Relaxed structures from a DFT study of Cu on Mo's site in MoS2 (P63/mmc)

They can include metastable forms and reference structures, such as a clean host or a free molecule. Learned potentials proposed many of the starting structures, and made any amorphous part.

A periodic cell (CuMo37S76, atomic moments summing to 2.5 μB), relaxed in r2SCAN+rVV10:
114
Lattice="-11.1062 -8.2442 0 1.5866 -13.7404 0 -3.1732 -5.4962 12.4361" pbc="T T T"
S -9.559 -18.199 1.544
S -3.214 -12.814 1.546
S -0.063 -12.822 1.544
S -7.901 -21.084 1.577
S -6.41 -18.322 1.58
S -4.795 -15.567 1.553
S -1.632 -15.56 1.551
S -7.955 -15.513 1.559
S -9.545 -12.779 1.551
S -6.364 -12.8 1.553
S -7.924 -10.072 1.555
S -4.763 -10.056 1.551
S -1.595 -10.051 1.557
S -11.122 -10.036 1.566
S -6.34 -7.317 1.562
S -3.188 -7.3 1.554
S -0.034 -7.254 1.551
S -4.795 -4.558 1.558
S -1.615 -4.538 1.555
Cu -9.641 -20.247 3.065
Mo -6.336 -20.18 3.129
Mo -4.802 -17.393 3.116
Mo -7.991 -17.331 3.12
Mo -0.054 -14.653 3.107
Mo -9.546 -14.599 3.112
Mo -6.361 -14.626 3.111
Mo -3.211 -14.641 3.11
Mo -11.129 -11.87 3.113
Mo -7.946 -11.891 3.112
Mo -4.78 -11.884 3.11
Mo -1.648 -11.896 3.103
Mo -9.489 -9.164 3.123
Mo -6.342 -9.15 3.115
Mo -3.184 -9.133 3.11
Mo -0.021 -9.073 3.104
Mo -4.769 -6.386 3.114
Mo -1.615 -6.363 3.112
Mo -3.207 -3.638 3.113
S -0.035 -12.801 4.639
S -7.869 -21.105 4.693
S -6.406 -18.315 4.663
S -3.206 -18.298 4.671
S -9.55 -18.208 4.666
S -4.794 -15.562 4.671
S -1.63 -15.553 4.669
S -11.137 -15.506 4.669
S -7.954 -15.506 4.666
S -9.544 -12.78 4.674
S -6.362 -12.8 4.669
S -3.207 -12.811 4.669
S -7.918 -10.079 4.676
S -4.758 -10.058 4.672
S -1.589 -10.055 4.653
S -11.129 -10.036 4.662
S -6.328 -7.322 4.675
S -3.186 -7.303 4.67
S -1.614 -4.539 4.67
S -11.106 -22.9 7.773
S -9.518 -20.151 7.772
S -6.345 -20.153 7.771
S -11.106 -17.403 7.772
S -7.934 -17.403 7.77
S -4.759 -17.404 7.773
S -1.585 -17.403 7.774
S -12.692 -14.655 7.775
S -9.519 -14.656 7.774
S -6.346 -14.655 7.773
S -3.171 -14.655 7.773
S -11.106 -11.908 7.775
S -7.933 -11.908 7.774
S -4.759 -11.908 7.773
S -1.585 -11.908 7.772
S -9.519 -9.161 7.773
S -6.347 -9.159 7.773
S -3.171 -9.159 7.773
S -4.759 -6.411 7.774
Mo -9.52 -23.817 9.33
Mo -11.106 -21.069 9.328
Mo -7.933 -21.069 9.328
Mo -12.692 -18.32 9.329
Mo -9.519 -18.32 9.327
Mo -6.347 -18.321 9.327
Mo -3.172 -18.32 9.329
Mo -11.107 -15.573 9.329
Mo -7.932 -15.573 9.328
Mo -4.759 -15.572 9.327
Mo -1.586 -15.572 9.33
Mo -12.693 -12.824 9.331
Mo -9.52 -12.824 9.329
Mo -6.346 -12.824 9.329
Mo -3.173 -12.825 9.328
Mo -7.934 -10.076 9.329
Mo -4.76 -10.076 9.328
Mo -6.346 -7.328 9.328
Mo -3.173 -7.328 9.329
S -11.106 -22.899 10.886
S -7.934 -22.9 10.885
S -12.692 -20.152 10.884
S -9.518 -20.152 10.883
S -6.346 -20.151 10.883
S -11.105 -17.404 10.884
S -7.932 -17.404 10.883
S -4.759 -17.403 10.884
S -1.586 -17.403 10.886
S -12.692 -14.656 10.886
S -9.519 -14.656 10.884
S -6.345 -14.656 10.883
S -3.173 -14.655 10.885
S -11.106 -11.908 10.887
S -7.932 -11.907 10.885
S -4.759 -11.907 10.883
S -6.346 -9.159 10.884
S -3.173 -9.159 10.884
S -4.759 -6.411 10.885

A periodic cell (CuMo17S36, charge -4, atomic moments summing to 0.8 μB), relaxed in r2SCAN+rVV10:
54
Lattice="9.5196 0 0 4.7598 8.2442 0 0 0 12.4361" pbc="T T T"
S 1.679 0.823 1.513
S 9.483 3.843 1.466
S 4.805 0.918 1.593
S 6.345 3.638 1.628
S 3.172 3.67 1.58
S 4.729 6.44 1.637
S 7.945 6.435 1.558
S 11.113 6.474 1.576
S 8.046 0.988 1.827
Cu 9.936 2.088 2.934
Mo 3.189 1.809 3.111
Mo 11.082 4.636 3.1
Mo 7.915 4.658 3.121
Mo 6.395 7.274 3.14
Mo 9.501 7.322 3.148
Mo 6.286 1.817 3.219
Mo 4.744 4.582 3.153
Mo 12.62 7.287 3.224
S 1.553 0.876 4.638
S 9.475 3.643 4.587
S 4.694 0.905 4.729
S 3.127 3.655 4.659
S 6.354 3.686 4.704
S 4.766 6.423 4.705
S 7.939 6.416 4.719
S 11.045 6.373 4.737
S 7.784 0.825 4.845
S 3.171 1.817 7.785
S 6.358 1.826 7.786
S 9.523 1.829 7.798
S 4.757 4.572 7.795
S 7.94 4.571 7.794
S 11.107 4.575 7.793
S 6.349 7.323 7.793
S 9.519 7.326 7.791
S 12.7 7.328 7.784
Mo 1.597 0.912 9.357
Mo 4.766 0.918 9.351
Mo 7.942 0.908 9.351
Mo 3.174 3.647 9.356
Mo 6.349 3.659 9.354
Mo 9.529 3.668 9.36
Mo 4.763 6.41 9.359
Mo 7.937 6.406 9.354
Mo 11.118 6.418 9.351
S 3.177 1.816 10.925
S 6.357 1.822 10.919
S 9.521 1.827 10.916
S 4.759 4.572 10.918
S 7.933 4.573 10.916
S 11.112 4.581 10.918
S 6.353 7.324 10.919
S 9.522 7.322 10.915
S 12.696 7.329 10.919

A periodic cell (CuMo17S36, charge +1, net moment 2 μB), relaxed in HSE06:
54
Lattice="9.5196 0 0 4.7598 8.2442 0 0 0 12.4361" pbc="T T T"
S 1.734 0.79 1.465
S 7.849 0.878 1.488
S 4.752 6.406 1.55
S 4.769 0.905 1.563
S 3.114 3.657 1.614
S 6.336 3.69 1.594
S 7.981 6.356 1.562
S 11.076 6.371 1.585
S 9.493 3.603 1.704
Cu 9.597 1.503 2.864
Mo 3.19 1.797 3.102
Mo 6.314 1.854 3.089
Mo 4.728 4.59 3.113
Mo 6.406 7.301 3.056
Mo 9.525 7.328 3.116
Mo 12.658 7.336 3.068
Mo 7.907 4.615 3.187
Mo 11.047 4.606 3.192
S 8.009 0.994 4.533
S 1.617 0.886 4.581
S 4.779 0.918 4.635
S 4.757 6.457 4.605
S 3.151 3.646 4.661
S 6.307 3.665 4.667
S 7.922 6.467 4.678
S 11.129 6.479 4.656
S 9.489 3.861 4.778
S 3.172 1.834 7.774
S 6.347 1.836 7.774
S 9.52 1.837 7.777
S 4.758 4.587 7.774
S 7.932 4.586 7.775
S 11.105 4.586 7.772
S 6.346 7.336 7.776
S 9.519 7.335 7.775
S 12.693 7.337 7.773
Mo 1.591 0.925 9.31
Mo 4.764 0.925 9.308
Mo 7.937 0.927 9.309
Mo 3.176 3.674 9.304
Mo 6.35 3.674 9.306
Mo 9.523 3.675 9.305
Mo 4.763 6.423 9.307
Mo 7.936 6.421 9.307
Mo 11.11 6.422 9.305
S 3.174 1.84 10.84
S 6.346 1.84 10.839
S 9.52 1.84 10.841
S 4.757 4.586 10.838
S 7.933 4.585 10.839
S 11.105 4.587 10.838
S 6.346 7.332 10.84
S 9.52 7.332 10.839
S 12.69 7.334 10.839

A periodic cell (CuMo17S36, net moment 3 μB), relaxed in HSE06:
54
Lattice="9.5196 0 0 4.7598 8.2442 0 0 0 12.4361" pbc="T T T"
S 1.7 0.816 1.49
S 7.848 0.857 1.496
S 4.762 0.91 1.575
S 3.128 3.658 1.617
S 6.368 3.67 1.609
S 4.751 6.381 1.562
S 7.965 6.386 1.575
S 11.079 6.397 1.582
S 9.509 3.677 1.697
Cu 9.536 1.516 2.907
Mo 3.185 1.799 3.106
Mo 6.325 1.825 3.099
Mo 4.748 4.572 3.123
Mo 6.373 7.283 3.078
Mo 9.522 7.34 3.123
Mo 12.671 7.3 3.083
Mo 7.948 4.638 3.185
Mo 11.057 4.636 3.183
S 1.587 0.904 4.583
S 4.768 0.922 4.64
S 7.97 0.945 4.572
S 4.755 6.423 4.626
S 3.156 3.642 4.66
S 6.342 3.646 4.662
S 7.919 6.479 4.679
S 11.122 6.483 4.67
S 9.509 3.884 4.772
S 3.173 1.838 7.793
S 6.349 1.838 7.793
S 9.521 1.839 7.795
S 4.76 4.587 7.793
S 7.932 4.588 7.793
S 11.108 4.588 7.793
S 6.346 7.337 7.795
S 9.521 7.336 7.794
S 12.695 7.337 7.794
Mo 1.591 0.927 9.33
Mo 4.764 0.927 9.327
Mo 7.938 0.927 9.329
Mo 3.177 3.674 9.327
Mo 6.351 3.674 9.327
Mo 9.524 3.676 9.326
Mo 4.764 6.422 9.327
Mo 7.937 6.422 9.327
Mo 11.111 6.422 9.327
S 3.176 1.841 10.862
S 6.347 1.84 10.862
S 9.521 1.841 10.863
S 4.76 4.585 10.861
S 7.935 4.586 10.862
S 11.106 4.587 10.862
S 6.347 7.332 10.861
S 9.521 7.335 10.861
S 12.694 7.333 10.861

A periodic cell (CuMo17S36, charge -1, net moment 2 μB), relaxed in HSE06:
54
Lattice="9.5196 0 0 4.7598 8.2442 0 0 0 12.4361" pbc="T T T"
S 1.694 0.824 1.476
S 7.825 0.89 1.498
S 4.744 0.924 1.553
S 3.098 3.682 1.6
S 6.328 3.701 1.6
S 4.723 6.421 1.561
S 7.95 6.387 1.56
S 11.047 6.405 1.568
S 9.468 3.641 1.706
Cu 9.546 1.469 2.91
Mo 3.175 1.823 3.085
Mo 6.273 1.862 3.093
Mo 4.713 4.599 3.11
Mo 6.376 7.295 3.066
Mo 9.492 7.345 3.11
Mo 12.623 7.324 3.073
Mo 7.897 4.642 3.174
Mo 11.038 4.636 3.162
S 7.956 0.986 4.535
S 1.579 0.908 4.572
S 4.734 0.934 4.638
S 3.123 3.661 4.639
S 4.728 6.461 4.604
S 6.298 3.682 4.654
S 7.905 6.48 4.669
S 11.085 6.482 4.658
S 9.467 3.855 4.755
S 3.18 1.831 7.782
S 6.356 1.831 7.781
S 9.529 1.832 7.782
S 4.767 4.581 7.781
S 7.94 4.581 7.78
S 11.114 4.581 7.779
S 6.353 7.33 7.783
S 9.528 7.329 7.782
S 12.701 7.331 7.781
Mo 1.598 0.919 9.319
Mo 4.772 0.92 9.316
Mo 7.946 0.92 9.318
Mo 3.183 3.668 9.316
Mo 6.358 3.668 9.316
Mo 9.531 3.668 9.314
Mo 4.771 6.416 9.316
Mo 7.944 6.414 9.316
Mo 11.118 6.415 9.316
S 3.183 1.833 10.852
S 6.354 1.833 10.851
S 9.528 1.834 10.853
S 4.767 4.579 10.85
S 7.942 4.578 10.851
S 11.112 4.579 10.851
S 6.355 7.325 10.851
S 9.528 7.327 10.85
S 12.7 7.327 10.851

A periodic cell (CuMo17S36, charge -2, net moment 3 μB), relaxed in HSE06:
54
Lattice="9.5196 0 0 4.7598 8.2442 0 0 0 12.4361" pbc="T T T"
S 1.734 0.823 1.484
S 4.787 0.901 1.544
S 7.849 0.894 1.513
S 3.112 3.667 1.62
S 6.342 3.699 1.605
S 4.754 6.414 1.581
S 7.978 6.36 1.583
S 11.078 6.395 1.58
S 9.507 3.601 1.728
Cu 9.567 1.42 2.918
Mo 3.238 1.787 3.096
Mo 6.285 1.865 3.103
Mo 4.732 4.588 3.121
Mo 6.416 7.292 3.079
Mo 9.526 7.333 3.124
Mo 12.647 7.324 3.085
Mo 7.889 4.6 3.184
Mo 11.053 4.636 3.176
S 7.988 0.992 4.539
S 1.606 0.917 4.577
S 3.139 3.644 4.643
S 4.758 6.452 4.609
S 4.777 0.911 4.675
S 6.307 3.676 4.671
S 7.932 6.452 4.674
S 11.118 6.475 4.673
S 9.501 3.821 4.773
S 3.173 1.839 7.792
S 6.349 1.84 7.791
S 9.521 1.841 7.791
S 4.758 4.591 7.791
S 7.934 4.589 7.788
S 11.106 4.589 7.788
S 6.345 7.339 7.792
S 9.521 7.338 7.791
S 12.694 7.341 7.791
Mo 1.59 0.928 9.33
Mo 4.764 0.928 9.328
Mo 7.938 0.929 9.33
Mo 3.175 3.676 9.327
Mo 6.35 3.677 9.327
Mo 9.523 3.677 9.325
Mo 4.763 6.425 9.328
Mo 7.936 6.422 9.326
Mo 11.111 6.422 9.327
S 3.175 1.841 10.864
S 6.348 1.842 10.864
S 9.521 1.843 10.866
S 4.759 4.588 10.863
S 7.935 4.587 10.864
S 11.105 4.587 10.865
S 6.348 7.335 10.864
S 9.521 7.335 10.862
S 12.692 7.337 10.865

A periodic cell (CuMo17S36, charge -3, net moment 2 μB), relaxed in HSE06:
54
Lattice="9.5196 0 0 4.7598 8.2442 0 0 0 12.4361" pbc="T T T"
S 4.758 0.896 1.532
S 1.636 0.888 1.592
S 7.886 0.909 1.595
S 3.161 3.655 1.585
S 6.352 3.663 1.582
S 9.502 3.713 1.567
S 4.762 6.422 1.594
S 7.954 6.412 1.558
S 11.088 6.403 1.559
Cu 9.517 1.347 3.125
Mo 3.24 1.812 3.11
Mo 6.257 1.823 3.109
Mo 4.755 4.579 3.107
Mo 7.926 4.616 3.099
Mo 11.1 4.598 3.102
Mo 6.415 7.283 3.112
Mo 9.514 7.323 3.107
Mo 12.63 7.277 3.111
S 1.647 0.878 4.641
S 7.876 0.9 4.635
S 3.158 3.658 4.629
S 6.356 3.666 4.626
S 9.502 3.687 4.618
S 4.762 6.418 4.628
S 4.758 0.892 4.686
S 7.958 6.401 4.655
S 11.084 6.394 4.654
S 3.173 1.828 7.79
S 6.347 1.826 7.79
S 9.519 1.83 7.788
S 4.759 4.577 7.789
S 7.936 4.574 7.786
S 11.102 4.574 7.786
S 6.345 7.322 7.79
S 9.52 7.325 7.791
S 12.692 7.326 7.789
Mo 1.59 0.914 9.327
Mo 4.763 0.916 9.33
Mo 7.936 0.914 9.328
Mo 3.173 3.662 9.328
Mo 6.35 3.663 9.327
Mo 9.521 3.664 9.329
Mo 4.762 6.411 9.328
Mo 7.935 6.407 9.328
Mo 11.11 6.408 9.328
S 3.171 1.826 10.867
S 6.349 1.826 10.868
S 9.52 1.827 10.867
S 4.76 4.575 10.866
S 7.933 4.574 10.869
S 11.103 4.574 10.87
S 6.346 7.324 10.865
S 9.521 7.321 10.866
S 12.692 7.325 10.867

A periodic cell (CuMo17S36, charge -4, net moment 3 μB), relaxed in HSE06:
54
Lattice="9.5196 0 0 4.7598 8.2442 0 0 0 12.4361" pbc="T T T"
S 4.772 0.909 1.547
S 7.969 6.426 1.537
S 11.104 6.423 1.546
S 1.645 0.87 1.561
S 7.892 0.891 1.595
S 3.191 3.673 1.577
S 6.375 3.655 1.587
S 9.513 3.727 1.566
S 4.765 6.444 1.592
Mo 3.242 1.825 3.1
Mo 6.302 1.805 3.106
Cu 9.975 2.091 3.086
Mo 4.776 4.588 3.102
Mo 11.134 4.639 3.098
Mo 7.93 4.659 3.1
Mo 6.423 7.279 3.099
Mo 9.522 7.324 3.102
Mo 12.639 7.303 3.106
S 1.634 0.874 4.627
S 7.88 0.879 4.629
S 3.189 3.672 4.623
S 6.375 3.658 4.618
S 9.512 3.718 4.625
S 4.768 6.443 4.613
S 4.765 0.906 4.659
S 7.966 6.427 4.664
S 11.101 6.415 4.658
S 3.169 1.83 7.794
S 6.347 1.829 7.791
S 9.509 1.828 7.789
S 4.751 4.576 7.792
S 7.931 4.579 7.796
S 11.103 4.577 7.794
S 6.343 7.328 7.795
S 9.513 7.327 7.793
S 12.689 7.331 7.791
Mo 1.582 0.922 9.324
Mo 4.764 0.919 9.324
Mo 7.931 0.916 9.323
Mo 3.17 3.663 9.324
Mo 6.345 3.664 9.324
Mo 9.522 3.661 9.324
Mo 4.758 6.414 9.323
Mo 7.932 6.413 9.324
Mo 11.109 6.416 9.323
S 3.169 1.83 10.853
S 6.348 1.828 10.857
S 9.509 1.827 10.858
S 4.751 4.575 10.856
S 7.93 4.578 10.852
S 11.104 4.577 10.854
S 6.344 7.328 10.852
S 9.514 7.324 10.855
S 12.689 7.331 10.855

A periodic cell (CuMo17S36, charge -5), relaxed in HSE06:
54
Lattice="9.5196 0 0 4.7598 8.2442 0 0 0 12.4361" pbc="T T T"
S 1.698 0.795 1.49
S 9.463 3.842 1.458
S 4.809 0.904 1.588
S 6.327 3.624 1.622
S 3.151 3.657 1.578
S 4.713 6.429 1.632
S 7.932 6.418 1.568
S 11.11 6.46 1.579
S 8.005 0.953 1.782
Cu 9.928 2.064 2.903
Mo 3.181 1.784 3.078
Mo 4.732 4.571 3.127
Mo 7.899 4.632 3.097
Mo 11.06 4.619 3.08
Mo 6.379 7.267 3.113
Mo 9.498 7.313 3.122
Mo 6.28 1.813 3.197
Mo 12.622 7.277 3.201
S 9.462 3.633 4.54
S 1.553 0.855 4.583
S 3.113 3.633 4.609
S 4.682 0.89 4.68
S 6.336 3.674 4.661
S 4.753 6.406 4.665
S 7.925 6.398 4.663
S 11.035 6.36 4.686
S 7.752 0.807 4.804
S 3.174 1.84 7.806
S 6.339 1.836 7.794
S 9.518 1.835 7.814
S 4.751 4.57 7.792
S 7.916 4.564 7.788
S 11.093 4.569 7.804
S 6.336 7.319 7.808
S 9.506 7.33 7.803
S 12.69 7.327 7.807
Mo 1.617 0.926 9.335
Mo 4.774 0.934 9.327
Mo 7.924 0.94 9.33
Mo 3.187 3.681 9.333
Mo 6.329 3.666 9.333
Mo 9.495 3.688 9.336
Mo 4.766 6.372 9.33
Mo 7.926 6.373 9.331
Mo 11.093 6.401 9.325
S 9.506 7.324 10.85
S 12.687 7.325 10.85
S 3.179 1.836 10.855
S 6.341 1.832 10.866
S 9.515 1.833 10.854
S 4.752 4.571 10.874
S 7.907 4.567 10.873
S 11.098 4.578 10.858
S 6.338 7.316 10.858

A periodic cell (CuMo17S36, charge -1, net moment 4 μB), relaxed in HSE06:
54
Lattice="9.5196 0 0 4.7598 8.2442 0 0 0 12.4361" pbc="T T T"
S 1.654 0.849 1.494
S 4.735 0.912 1.543
S 7.827 0.885 1.497
S 3.103 3.676 1.602
S 6.346 3.691 1.604
S 4.732 6.407 1.562
S 7.933 6.4 1.57
S 11.053 6.41 1.568
S 9.48 3.669 1.667
Cu 9.491 1.58 2.9
Mo 3.18 1.811 3.092
Mo 6.276 1.827 3.088
Mo 4.72 4.585 3.108
Mo 6.351 7.313 3.075
Mo 9.493 7.349 3.111
Mo 12.634 7.319 3.074
Mo 7.915 4.644 3.167
Mo 11.053 4.639 3.157
S 1.55 0.939 4.576
S 7.948 0.972 4.551
S 3.127 3.659 4.638
S 6.317 3.665 4.641
S 4.729 6.44 4.61
S 4.739 0.923 4.651
S 7.897 6.482 4.662
S 11.091 6.48 4.657
S 9.48 3.85 4.756
S 3.181 1.829 7.781
S 6.357 1.829 7.781
S 9.529 1.83 7.782
S 4.768 4.579 7.781
S 7.941 4.578 7.78
S 11.115 4.579 7.78
S 6.354 7.328 7.782
S 9.529 7.327 7.782
S 12.703 7.329 7.782
Mo 1.599 0.917 9.318
Mo 4.773 0.918 9.317
Mo 7.946 0.918 9.319
Mo 3.184 3.665 9.316
Mo 6.359 3.665 9.316
Mo 9.532 3.666 9.315
Mo 4.772 6.413 9.317
Mo 7.944 6.412 9.316
Mo 11.119 6.413 9.316
S 9.529 7.325 10.85
S 3.183 1.831 10.851
S 6.356 1.831 10.852
S 9.53 1.832 10.853
S 4.768 4.577 10.851
S 7.943 4.577 10.852
S 11.114 4.578 10.852
S 6.356 7.324 10.851
S 12.701 7.325 10.851

A periodic cell (CuMo17S36, charge +1), relaxed in HSE06:
54
Lattice="9.5196 0 0 4.7598 8.2442 0 0 0 12.4361" pbc="T T T"
S 7.972 6.405 1.523
S 1.688 0.809 1.562
S 4.788 0.918 1.568
S 8.001 0.991 1.635
S 3.115 3.647 1.591
S 6.301 3.699 1.563
S 9.457 3.729 1.59
S 4.752 6.429 1.579
S 11.096 6.419 1.575
Cu 9.63 1.424 3.086
Mo 3.202 1.803 3.11
Mo 6.313 1.908 3.108
Mo 4.714 4.591 3.109
Mo 7.859 4.628 3.115
Mo 11.013 4.598 3.117
Mo 6.45 7.249 3.099
Mo 9.522 7.328 3.107
Mo 12.661 7.323 3.103
S 1.676 0.817 4.637
S 4.788 0.916 4.645
S 8.017 1.001 4.56
S 3.119 3.647 4.632
S 4.753 6.436 4.629
S 11.101 6.431 4.641
S 6.3 3.698 4.66
S 9.457 3.76 4.658
S 7.965 6.416 4.693
S 3.173 1.838 7.79
S 6.346 1.84 7.789
S 9.52 1.841 7.79
S 4.754 4.589 7.79
S 7.931 4.589 7.789
S 11.104 4.588 7.787
S 6.345 7.335 7.791
S 9.52 7.337 7.79
S 12.692 7.338 7.787
Mo 1.589 0.927 9.322
Mo 4.763 0.928 9.323
Mo 7.938 0.929 9.322
Mo 3.173 3.676 9.321
Mo 6.349 3.678 9.322
Mo 9.522 3.677 9.321
Mo 4.761 6.425 9.323
Mo 7.936 6.424 9.322
Mo 11.11 6.423 9.322
S 3.171 1.84 10.856
S 6.348 1.841 10.855
S 9.519 1.842 10.854
S 4.754 4.589 10.854
S 7.931 4.588 10.854
S 11.103 4.589 10.856
S 6.345 7.335 10.854
S 9.521 7.335 10.854
S 12.689 7.339 10.855

A periodic cell (CuMo17S36, charge -2, net moment 1 μB), relaxed in HSE06:
54
Lattice="9.5196 0 0 4.7598 8.2442 0 0 0 12.4361" pbc="T T T"
S 1.7 0.84 1.506
S 7.822 0.858 1.514
S 4.753 0.908 1.554
S 3.15 3.683 1.608
S 6.377 3.688 1.609
S 4.76 6.42 1.579
S 7.977 6.381 1.575
S 11.069 6.385 1.573
S 9.513 3.632 1.718
Cu 9.515 1.407 2.952
Mo 3.217 1.832 3.099
Mo 6.277 1.835 3.1
Mo 4.758 4.594 3.12
Mo 6.417 7.295 3.083
Mo 9.519 7.329 3.12
Mo 12.63 7.296 3.087
Mo 7.939 4.632 3.177
Mo 11.09 4.624 3.167
S 1.586 0.919 4.572
S 7.936 0.935 4.564
S 3.174 3.662 4.65
S 4.762 6.454 4.612
S 4.753 0.918 4.661
S 6.345 3.666 4.657
S 9.511 3.821 4.749
S 7.936 6.465 4.676
S 11.105 6.454 4.674
S 3.173 1.841 7.791
S 6.349 1.84 7.791
S 9.521 1.841 7.791
S 4.761 4.591 7.79
S 7.935 4.589 7.788
S 11.107 4.589 7.788
S 6.346 7.339 7.792
S 9.522 7.338 7.792
S 12.694 7.339 7.79
Mo 1.591 0.928 9.329
Mo 4.764 0.929 9.328
Mo 7.938 0.928 9.329
Mo 3.177 3.677 9.327
Mo 6.352 3.677 9.327
Mo 9.524 3.678 9.325
Mo 4.764 6.425 9.327
Mo 7.937 6.423 9.327
Mo 11.112 6.423 9.327
S 3.175 1.842 10.865
S 6.348 1.842 10.865
S 9.521 1.843 10.866
S 4.761 4.588 10.864
S 7.936 4.587 10.864
S 11.106 4.588 10.865
S 6.348 7.336 10.864
S 9.522 7.336 10.863
S 12.694 7.336 10.865

A periodic cell (CuMo17S36, net moment 3 μB), relaxed in HSE06:
54
Lattice="9.5196 0 0 4.7598 8.2442 0 0 0 12.4361" pbc="T T T"
S 1.742 0.811 1.479
S 7.847 0.866 1.524
S 4.78 0.908 1.564
S 3.141 3.685 1.603
S 6.352 3.692 1.616
S 4.758 6.431 1.566
S 7.986 6.356 1.574
S 11.063 6.368 1.583
S 9.495 3.566 1.737
Cu 9.553 1.424 2.914
Mo 3.211 1.836 3.089
Mo 6.296 1.858 3.118
Mo 4.741 4.605 3.121
Mo 6.425 7.311 3.069
Mo 9.521 7.324 3.122
Mo 12.629 7.326 3.077
Mo 7.922 4.612 3.198
Mo 11.079 4.604 3.185
S 1.592 0.909 4.557
S 7.942 0.958 4.569
S 4.762 6.478 4.606
S 4.749 0.917 4.651
S 3.169 3.661 4.659
S 6.312 3.681 4.679
S 7.934 6.465 4.681
S 11.111 6.462 4.671
S 9.499 3.825 4.773
S 3.172 1.839 7.794
S 6.348 1.839 7.793
S 9.521 1.84 7.794
S 4.759 4.591 7.793
S 7.933 4.589 7.792
S 11.107 4.589 7.791
S 6.346 7.339 7.794
S 9.521 7.336 7.793
S 12.693 7.339 7.793
Mo 1.591 0.928 9.329
Mo 4.765 0.928 9.326
Mo 7.938 0.929 9.328
Mo 3.177 3.677 9.326
Mo 6.351 3.677 9.325
Mo 9.524 3.677 9.324
Mo 4.764 6.426 9.327
Mo 7.937 6.423 9.326
Mo 11.111 6.423 9.326
S 3.176 1.842 10.86
S 6.346 1.842 10.858
S 9.52 1.843 10.861
S 4.76 4.589 10.859
S 7.934 4.587 10.859
S 11.105 4.588 10.859
S 6.348 7.334 10.86
S 9.521 7.335 10.859
S 12.691 7.336 10.861

A periodic cell (CuMo17S36, charge +1, net moment 2 μB), relaxed in DD-RSH-CAM:
54
Lattice="9.5196 0 0 4.7598 8.2442 0 0 0 12.4361" pbc="T T T"
S 1.72 0.81 1.483
S 7.824 0.854 1.474
S 4.763 0.907 1.568
S 3.132 3.66 1.611
S 6.345 3.682 1.591
S 4.759 6.413 1.556
S 7.977 6.37 1.558
S 11.074 6.37 1.584
S 9.497 3.667 1.665
Cu 9.541 1.504 2.897
Mo 3.195 1.804 3.105
Mo 6.311 1.84 3.091
Mo 4.742 4.591 3.111
Mo 6.418 7.293 3.07
Mo 9.523 7.328 3.115
Mo 12.649 7.323 3.066
Mo 7.924 4.624 3.17
Mo 11.059 4.611 3.187
S 1.617 0.884 4.586
S 4.775 0.92 4.634
S 7.957 0.963 4.567
S 4.758 6.456 4.607
S 3.168 3.651 4.658
S 6.322 3.661 4.656
S 7.929 6.457 4.679
S 11.125 6.475 4.654
S 9.506 3.849 4.76
S 3.174 1.833 7.776
S 6.347 1.835 7.775
S 9.521 1.836 7.777
S 4.759 4.587 7.775
S 7.936 4.586 7.775
S 11.104 4.585 7.772
S 6.348 7.335 7.776
S 9.52 7.334 7.777
S 12.694 7.335 7.773
Mo 1.592 0.925 9.31
Mo 4.765 0.926 9.309
Mo 7.938 0.926 9.308
Mo 3.176 3.674 9.303
Mo 6.351 3.674 9.304
Mo 9.525 3.675 9.305
Mo 4.764 6.424 9.306
Mo 7.937 6.422 9.307
Mo 11.111 6.421 9.304
S 3.173 1.84 10.84
S 6.347 1.84 10.839
S 9.52 1.84 10.841
S 4.759 4.587 10.836
S 7.932 4.586 10.838
S 11.107 4.587 10.838
S 6.347 7.333 10.839
S 9.521 7.332 10.839
S 12.69 7.334 10.838

A periodic cell (CuMo17S36, net moment 3 μB), relaxed in DD-RSH-CAM:
54
Lattice="9.5196 0 0 4.7598 8.2442 0 0 0 12.4361" pbc="T T T"
S 1.704 0.821 1.49
S 7.841 0.855 1.492
S 4.764 0.911 1.58
S 3.133 3.658 1.617
S 6.365 3.668 1.608
S 4.751 6.388 1.569
S 7.964 6.387 1.576
S 11.079 6.398 1.583
S 9.511 3.709 1.671
Cu 9.531 1.519 2.923
Mo 3.192 1.8 3.107
Mo 6.321 1.824 3.102
Mo 4.749 4.572 3.124
Mo 6.383 7.281 3.083
Mo 9.521 7.338 3.123
Mo 12.661 7.297 3.088
Mo 7.947 4.635 3.18
Mo 11.059 4.636 3.179
S 1.599 0.903 4.595
S 4.768 0.922 4.641
S 7.955 0.94 4.586
S 4.754 6.426 4.626
S 3.158 3.642 4.66
S 6.342 3.647 4.663
S 7.922 6.47 4.681
S 11.118 6.476 4.671
S 9.512 3.868 4.76
S 3.173 1.837 7.793
S 6.348 1.837 7.793
S 9.521 1.838 7.794
S 4.76 4.587 7.792
S 7.933 4.588 7.792
S 11.107 4.588 7.791
S 6.346 7.337 7.794
S 9.521 7.336 7.794
S 12.694 7.337 7.793
Mo 1.591 0.927 9.329
Mo 4.765 0.927 9.327
Mo 7.938 0.927 9.329
Mo 3.177 3.674 9.325
Mo 6.351 3.674 9.325
Mo 9.524 3.676 9.325
Mo 4.764 6.422 9.326
Mo 7.937 6.422 9.326
Mo 11.112 6.422 9.326
S 3.176 1.841 10.861
S 6.346 1.84 10.861
S 9.521 1.841 10.862
S 4.76 4.585 10.86
S 7.934 4.586 10.86
S 11.106 4.587 10.86
S 6.347 7.332 10.86
S 9.521 7.335 10.86
S 12.693 7.333 10.86
